Relaxed structures: Ta3NbC4

In Ta3NbC4, every Ta atom was replaced by V, Zr or Hf. Each began in the structure of Ta3NbC4, and the atoms and the lattice relaxed within its symmetry.

Zr3NbC4 (Pm-3m), relaxed in PBE:
{"group": "Pm-3m", "cell": {"a": 4.647}, "sites": [["C", "1b", 0.5, 0.5, 0.5], ["C", "3d", 0, 0, 0.5], ["Nb", "1a", 0, 0, 0], ["Zr", "3c", 0, 0.5, 0.5]]}

Hf3NbC4 (Pm-3m), held on the lattice of Ta3NbC4, relaxed in PBE:
{"group": "Pm-3m", "cell": {"a": 4.479}, "sites": [["C", "1b", 0.5, 0.5, 0.5], ["C", "3d", 0, 0, 0.5], ["Hf", "3c", 0, 0.5, 0.5], ["Nb", "1a", 0, 0, 0]]}
